Relaxed structures: Ta5Nb4

A uniaxial stress strained Ta5Nb4 along [010]. Positive strain is tensile. The atoms and the rest of the lattice relaxed, so that the only stress is the imposed one.

Ta5Nb4 (Fmmm), relaxed in PBEsol:
{"group": "Fmmm", "cell": {"a": 4.643, "b": 9.823, "c": 13.9}, "sites": [["Nb", "16m", 0, 0.1687, 0.1655], ["Ta", "4a", 0, 0, 0], ["Ta", "8h", 0, 0.1651, 0.5], ["Ta", "8i", 0, 0, 0.3308]]}

Ta5Nb4 (Fmmm), relaxed in HSE06:
{"group": "Fmmm", "cell": {"a": 4.657, "b": 9.913, "c": 14.026}, "sites": [["Nb", "16m", 0, 0.1699, 0.1651], ["Ta", "4a", 0, 0, 0], ["Ta", "8h", 0, 0.1646, 0.5], ["Ta", "8i", 0, 0, 0.3294]]}

Ta5Nb4 (Fmmm), -0.75% uniaxial strain along [010], relaxed in r2SCAN:
{"group": "Fmmm", "cell": {"a": 4.681, "b": 9.841, "c": 14.066}, "sites": [["Nb", "16m", 0, 0.169, 0.1652], ["Ta", "4a", 0, 0, 0], ["Ta", "8h", 0, 0.1648, 0.5], ["Ta", "8i", 0, 0, 0.3307]]}

Ta5Nb4 (Fmmm), -0.75% uniaxial strain along [010], relaxed in PBEsol:
{"group": "Fmmm", "cell": {"a": 4.657, "b": 9.748, "c": 13.935}, "sites": [["Nb", "16m", 0, 0.1688, 0.1656], ["Ta", "4a", 0, 0, 0], ["Ta", "8h", 0, 0.1651, 0.5], ["Ta", "8i", 0, 0, 0.3308]]}

Ta5Nb4 (Fmmm), -0.75% uniaxial strain along [010], relaxed in HSE06:
{"group": "Fmmm", "cell": {"a": 4.664, "b": 9.839, "c": 14.079}, "sites": [["Nb", "16m", 0, 0.1699, 0.1651], ["Ta", "4a", 0, 0, 0], ["Ta", "8h", 0, 0.1647, 0.5], ["Ta", "8i", 0, 0, 0.3296]]}

Ta5Nb4 (Fmmm), -1.5% uniaxial strain along [010], relaxed in r2SCAN:
{"group": "Fmmm", "cell": {"a": 4.693, "b": 9.767, "c": 14.106}, "sites": [["Nb", "16m", 0, 0.169, 0.1653], ["Ta", "4a", 0, 0, 0], ["Ta", "8h", 0, 0.1648, 0.5], ["Ta", "8i", 0, 0, 0.3308]]}

Ta5Nb4 (Fmmm), -1.5% uniaxial strain along [010], relaxed in PBEsol:
{"group": "Fmmm", "cell": {"a": 4.669, "b": 9.674, "c": 13.972}, "sites": [["Nb", "16m", 0, 0.1688, 0.1656], ["Ta", "4a", 0, 0, 0], ["Ta", "8h", 0, 0.1651, 0.5], ["Ta", "8i", 0, 0, 0.3309]]}

Ta5Nb4 (Fmmm), -1.5% uniaxial strain along [010], relaxed in HSE06:
{"group": "Fmmm", "cell": {"a": 4.678, "b": 9.765, "c": 14.119}, "sites": [["Nb", "16m", 0, 0.1699, 0.1651], ["Ta", "4a", 0, 0, 0], ["Ta", "8h", 0, 0.1647, 0.5], ["Ta", "8i", 0, 0, 0.3299]]}

Ta5Nb4 (Fmmm), -2.25% uniaxial strain along [010], relaxed in r2SCAN:
{"group": "Fmmm", "cell": {"a": 4.708, "b": 9.693, "c": 14.144}, "sites": [["Nb", "16m", 0, 0.169, 0.1653], ["Ta", "4a", 0, 0, 0], ["Ta", "8h", 0, 0.1649, 0.5], ["Ta", "8i", 0, 0, 0.3308]]}

Ta5Nb4 (Fmmm), -2.25% uniaxial strain along [010], relaxed in PBEsol:
{"group": "Fmmm", "cell": {"a": 4.68, "b": 9.601, "c": 14.012}, "sites": [["Nb", "16m", 0, 0.1687, 0.1656], ["Ta", "4a", 0, 0, 0], ["Ta", "8h", 0, 0.1651, 0.5], ["Ta", "8i", 0, 0, 0.3309]]}

Ta5Nb4 (Fmmm), -2.25% uniaxial strain along [010], relaxed in HSE06:
{"group": "Fmmm", "cell": {"a": 4.705, "b": 9.69, "c": 14.127}, "sites": [["Nb", "16m", 0, 0.1698, 0.1652], ["Ta", "4a", 0, 0, 0], ["Ta", "8h", 0, 0.1648, 0.5], ["Ta", "8i", 0, 0, 0.3298]]}

Ta5Nb4 (Fmmm), -2.25% uniaxial strain along [010], other dimensions held, relaxed in r2SCAN:
{"group": "Fmmm", "cell": {"a": 4.669, "b": 9.693, "c": 14.026}, "sites": [["Nb", "16m", 0, 0.169, 0.1654], ["Ta", "4a", 0, 0, 0], ["Ta", "8h", 0, 0.1649, 0.5], ["Ta", "8i", 0, 0, 0.3307]]}

Ta5Nb4 (Fmmm), -2.25% uniaxial strain along [010], other dimensions held, relaxed in PBEsol:
{"group": "Fmmm", "cell": {"a": 4.643, "b": 9.601, "c": 13.901}, "sites": [["Nb", "16m", 0, 0.1688, 0.1657], ["Ta", "4a", 0, 0, 0], ["Ta", "8h", 0, 0.1651, 0.5], ["Ta", "8i", 0, 0, 0.3308]]}

Ta5Nb4 (Fmmm), -2.25% uniaxial strain along [010], other dimensions held, relaxed in HSE06:
{"group": "Fmmm", "cell": {"a": 4.655, "b": 9.69, "c": 14.031}, "sites": [["Nb", "16m", 0, 0.1699, 0.1652], ["Ta", "4a", 0, 0, 0], ["Ta", "8h", 0, 0.1647, 0.5], ["Ta", "8i", 0, 0, 0.3298]]}
